Relaxed structures: Sc3AlN4

One point defect at a time was put into Sc3AlN4: N vacancy (next to 1 Al and 5 Sc); Al vacancy; Sc vacancy (site 1 of 2). The perfect cell has 32 atoms. Its lattice was held, and the atoms relaxed.

A neutral N vacancy (next to 1 Al and 5 Sc) in Sc3AlN4 (C2/m), 32-atom cell, relaxed in r2SCAN (VASP):
31
Lattice="-5.1559 -4.669 -0.0156 -4.2345 1.5563 -5.3511 6.0773 -1.5563 -5.32" pbc="T T T"
Sc -0.979 -1.558 -9.352
N -2.479 -3.106 -8.642
Al 1.368 -3.109 -7.987
Al 1.36 0.007 -8.036
Al -3.729 -1.547 -7.904
N 0.069 -4.66 -7.389
N -5.075 -3.107 -7.421
N 0.068 -1.565 -7.388
Sc -1.456 -3.12 -6.773
Sc 3.742 -1.538 -6.665
Sc -1.404 -0.014 -6.673
N -7.998 -3.108 -6.081
N -2.833 -1.56 -6.068
N -2.83 -4.671 -6.047
N 2.303 -3.111 -6.044
Sc 0.959 -4.707 -5.367
Sc 0.952 -1.523 -5.363
Sc -4.227 -3.11 -5.333
Sc -4.243 0 -5.342
N -5.631 -1.556 -4.64
N 4.686 -1.538 -4.598
N -0.476 -0.021 -4.622
Sc -1.929 -4.703 -3.958
Sc -7.035 -3.116 -4.025
Sc -1.942 -1.517 -3.959
N -3.37 -3.112 -3.301
N 1.768 -1.551 -3.287
N -3.378 -0.006 -3.298
Al 0.456 -0.016 -2.675
N -0.838 -1.566 -2.072
Sc -2.329 -3.113 -1.36

A neutral Al vacancy in Sc3AlN4 (C2/m), 32-atom cell, spin-polarized, relaxed in r2SCAN (VASP):
{"group": "P-1", "cell": {"a": 6.956, "b": 6.999, "c": 8.225, "alpha": 90.31, "beta": 114.78, "gamma": 107.51}, "sites": [["Al", "1b", 0, 0, 0.5], ["Al", "2i", 0.4975, 0.7454, 0.2479], ["N", "2i", 0.0624, 0.7233, 0.5931], ["N", "2i", 0.0655, 0.2006, 0.0992], ["N", "2i", 0.1877, 0.1567, 0.7694], ["N", "2i", 0.2112, 0.6653, 0.2951], ["N", "2i", 0.306, 0.0944, 0.4806], ["N", "2i", 0.3349, 0.6045, 0.9794], ["N", "2i", 0.4384, 0.0192, 0.159], ["N", "2i", 0.4398, 0.5251, 0.6609], ["Sc", "2i", 0.1233, 0.4397, 0.6936], ["Sc", "2i", 0.1245, 0.9255, 0.1889], ["Sc", "2i", 0.248, 0.3749, 0.3729], ["Sc", "2i", 0.2483, 0.8718, 0.8776], ["Sc", "2i", 0.3649, 0.3158, 0.0596], ["Sc", "2i", 0.3795, 0.8167, 0.5666]]}

A neutral Al vacancy in Sc3AlN4 (C2/m), 32-atom cell, spin-polarized, relaxed in PBEsol (VASP) (doubtful):
{"group": "P-1", "cell": {"a": 6.916, "b": 6.962, "c": 8.171, "alpha": 90.3, "beta": 114.74, "gamma": 107.53}, "sites": [["Al", "1b", 0, 0, 0.5], ["Al", "2i", 0.496, 0.7448, 0.2472], ["N", "2i", 0.0625, 0.7228, 0.5935], ["N", "2i", 0.0652, 0.2002, 0.0998], ["N", "2i", 0.1878, 0.1568, 0.7702], ["N", "2i", 0.2089, 0.6648, 0.2956], ["N", "2i", 0.3069, 0.0946, 0.4802], ["N", "2i", 0.3341, 0.6039, 0.9777], ["N", "2i", 0.438, 0.0197, 0.1583], ["N", "2i", 0.4401, 0.5259, 0.6606], ["Sc", "2i", 0.1228, 0.4402, 0.6941], ["Sc", "2i", 0.1239, 0.926, 0.1887], ["Sc", "2i", 0.2476, 0.3753, 0.3724], ["Sc", "2i", 0.2482, 0.871, 0.8776], ["Sc", "2i", 0.3655, 0.3156, 0.0595], ["Sc", "2i", 0.3799, 0.8159, 0.5662]]}

A neutral Sc vacancy (site 1 of 2) in Sc3AlN4 (C2/m), 32-atom cell, relaxed in r2SCAN (VASP):
31
Lattice="-5.1559 -4.669 -0.0156 -4.2345 1.5563 -5.3511 6.0773 -1.5563 -5.32" pbc="T T T"
Sc -0.973 -1.582 -9.365
N -2.413 -3.124 -8.671
Al 1.389 -0.042 -8.019
N -4.957 -3.213 -7.481
N 0.065 -4.674 -7.367
N 0.041 -1.54 -7.37
Sc -1.415 -3.113 -6.696
Sc 3.737 -1.611 -6.666
Sc -1.438 0.053 -6.709
N -2.822 -4.669 -6.052
N -8.073 -3.184 -6.062
N -2.859 -1.566 -6.088
N 2.231 -3.035 -6.031
Sc 0.971 -4.668 -5.369
Sc -4.287 -3.087 -5.423
Sc -4.293 -0.058 -5.381
Sc 0.898 -1.523 -5.321
N -0.513 0.028 -4.694
N -0.486 -3.104 -4.601
N 4.678 -1.583 -4.628
N -5.551 -1.57 -4.461
Sc -7.051 -3.098 -4.055
Sc -1.904 -4.629 -3.935
Sc -1.917 -1.581 -3.915
N -3.445 -3.116 -3.352
N 1.798 -1.533 -3.293
N -3.369 0.005 -3.284
Al 0.395 -3.104 -2.659
Al -4.635 -4.598 -2.601
Al -4.649 -1.604 -2.631
N -0.747 -1.467 -2.113
